Relaxed structures: Hf5Zn

In Hf5Zn, a fraction x of the Zn atoms was replaced by Cd. Every composition used one cell of 12 atoms with 2 of these sites, and the atoms and the lattice relaxed.

Hf5Zn (P4/mmm), relaxed in vdW-DF3-opt1 (Quantum ESPRESSO):
{"group": "P4/mmm", "cell": {"a": 3.139, "c": 12.273}, "sites": [["Hf", "1a", 0, 0, 0], ["Hf", "2g", 0, 0, 0.353], ["Hf", "2h", 0.5, 0.5, 0.1797], ["Zn", "1d", 0.5, 0.5, 0.5]]}

Hf5Zn (P4/mmm), relaxed in r2SCAN+SOC (our DFT code):
{"group": "P4/mmm", "cell": {"a": 3.183, "c": 12.394}, "sites": [["Hf", "1a", 0, 0, 0], ["Hf", "2g", 0, 0, 0.3547], ["Hf", "2h", 0.5, 0.5, 0.1819], ["Zn", "1d", 0.5, 0.5, 0.5]]}

Hf5Zn (P4/mmm), relaxed in HSE06 (our DFT code):
{"group": "P4/mmm", "cell": {"a": 3.204, "c": 12.537}, "sites": [["Hf", "1a", 0, 0, 0], ["Hf", "2g", 0, 0, 0.3538], ["Hf", "2h", 0.5, 0.5, 0.1828], ["Zn", "1d", 0.5, 0.5, 0.5]]}

Hf5Zn (P4/mmm), relaxed in HSEsol (our DFT code):
{"group": "P4/mmm", "cell": {"a": 3.172, "c": 12.409}, "sites": [["Hf", "1a", 0, 0, 0], ["Hf", "2g", 0, 0, 0.354], ["Hf", "2h", 0.5, 0.5, 0.1824], ["Zn", "1d", 0.5, 0.5, 0.5]]}

Hf10ZnCd (I4/mmm), relaxed in PBEsol (our DFT code):
{"group": "I4/mmm", "cell": {"a": 4.406, "c": 25.695}, "sites": [["Cd", "2b", 0, 0, 0.5], ["Hf", "4d", 0, 0.5, 0.25], ["Hf", "4e", 0, 0, 0.1634], ["Hf", "4e", 0, 0, 0.337], ["Hf", "8g", 0, 0.5, 0.0791], ["Zn", "2a", 0, 0, 0]]}

Hf10ZnCd (I4/mmm), relaxed in vdW-DF3-opt1 (Quantum ESPRESSO):
{"group": "I4/mmm", "cell": {"a": 4.397, "c": 25.685}, "sites": [["Cd", "2b", 0, 0, 0.5], ["Hf", "4d", 0, 0.5, 0.25], ["Hf", "4e", 0, 0, 0.1637], ["Hf", "4e", 0, 0, 0.3367], ["Hf", "8g", 0, 0.5, 0.0794], ["Zn", "2a", 0, 0, 0]]}

Hf10ZnCd (I4/mmm), relaxed in r2SCAN+SOC (our DFT code):
{"group": "I4/mmm", "cell": {"a": 4.488, "c": 25.592}, "sites": [["Cd", "2b", 0, 0, 0.5], ["Hf", "4d", 0, 0.5, 0.25], ["Hf", "4e", 0, 0, 0.1618], ["Hf", "4e", 0, 0, 0.3386], ["Hf", "8g", 0, 0.5, 0.0776], ["Zn", "2a", 0, 0, 0]]}

Hf10ZnCd (I4/mmm), relaxed in HSE06 (our DFT code):
{"group": "I4/mmm", "cell": {"a": 4.519, "c": 25.844}, "sites": [["Cd", "2b", 0, 0, 0.5], ["Hf", "4d", 0, 0.5, 0.25], ["Hf", "4e", 0, 0, 0.1611], ["Hf", "4e", 0, 0, 0.3392], ["Hf", "8g", 0, 0.5, 0.0777], ["Zn", "2a", 0, 0, 0]]}

Hf10ZnCd (I4/mmm), relaxed in HSEsol (our DFT code):
{"group": "I4/mmm", "cell": {"a": 4.474, "c": 25.553}, "sites": [["Cd", "2b", 0, 0, 0.5], ["Hf", "4d", 0, 0.5, 0.25], ["Hf", "4e", 0, 0, 0.1613], ["Hf", "4e", 0, 0, 0.339], ["Hf", "8g", 0, 0.5, 0.0776], ["Zn", "2a", 0, 0, 0]]}

Hf5Cd (P4/mmm), relaxed in PBEsol (our DFT code):
{"group": "P4/mmm", "cell": {"a": 3.109, "c": 13.171}, "sites": [["Cd", "1d", 0.5, 0.5, 0.5], ["Hf", "1a", 0, 0, 0], ["Hf", "2g", 0, 0, 0.3335], ["Hf", "2h", 0.5, 0.5, 0.1693]]}
